Relaxed structures: LiMgZnMn3O8

Biaxial strain was applied to LiMgZnMn3O8 in the (0001) plane. Positive strain is tensile. Indices refer to the conventional cell of the ordered crystal (R3m). The atoms and the rest of the lattice relaxed, so that the only stress is the imposed one.

LiMgZnMn3O8 (R3m), -0.75% biaxial strain in the (0001) plane, spin-polarized, relaxed in PBEsol (Quantum ESPRESSO):
{"group": "R3m", "cell": {"a": 5.674, "c": 14.572}, "sites": [["Li", "3a", 0, 0, 0.8808], ["Mg", "3a", 0, 0, 0.5004], ["Mn", "9b", 0.1692, 0.3384, 0.3322], ["O", "3a", 0, 0, 0.2609], ["O", "3a", 0, 0, 0.7365], ["O", "9b", 0.0263, 0.5131, 0.2607], ["O", "9b", 0.1811, 0.3622, 0.0735], ["Zn", "3a", 0, 0, 0.1225]]}

LiMgZnMn3O8 (R3m), -1.5% biaxial strain in the (0001) plane, spin-polarized, relaxed in PBEsol (Quantum ESPRESSO):
{"group": "R3m", "cell": {"a": 5.631, "c": 14.65}, "sites": [["Li", "3a", 0, 0, 0.1203], ["Mg", "3a", 0, 0, 0.4995], ["Mn", "9b", 0.0049, 0.5024, 0.0012], ["O", "3a", 0, 0, 0.2634], ["O", "3a", 0, 0, 0.7391], ["O", "9b", 0.0283, 0.5142, 0.2598], ["O", "9b", 0.1792, 0.3584, 0.0728], ["Zn", "3a", 0, 0, 0.8761]]}

LiMgZnMn3O8 (R3m), -2.25% biaxial strain in the (0001) plane, spin-polarized, relaxed in PBEsol (Quantum ESPRESSO):
{"group": "R3m", "cell": {"a": 5.588, "c": 14.73}, "sites": [["Li", "3a", 0, 0, 0.8785], ["Mg", "3a", 0, 0, 0.5005], ["Mn", "9b", 0.169, 0.3381, 0.3321], ["O", "3a", 0, 0, 0.2608], ["O", "3a", 0, 0, 0.7367], ["O", "9b", 0.0239, 0.512, 0.2604], ["O", "9b", 0.1806, 0.3611, 0.0736], ["Zn", "3a", 0, 0, 0.1253]]}

LiMgZnMn3O8 (R3m), -2.25% biaxial strain in the (0001) plane, other dimensions held, spin-polarized, relaxed in PBEsol (Quantum ESPRESSO):
{"group": "R3m", "cell": {"a": 5.588, "c": 14.495}, "sites": [["Li", "3a", 0, 0, 0.878], ["Mg", "3a", 0, 0, 0.5007], ["Mn", "9b", 0.1691, 0.3381, 0.3322], ["O", "3a", 0, 0, 0.2606], ["O", "3a", 0, 0, 0.7377], ["O", "9b", 0.023, 0.5115, 0.2599], ["O", "9b", 0.1805, 0.3611, 0.074], ["Zn", "3a", 0, 0, 0.1247]]}
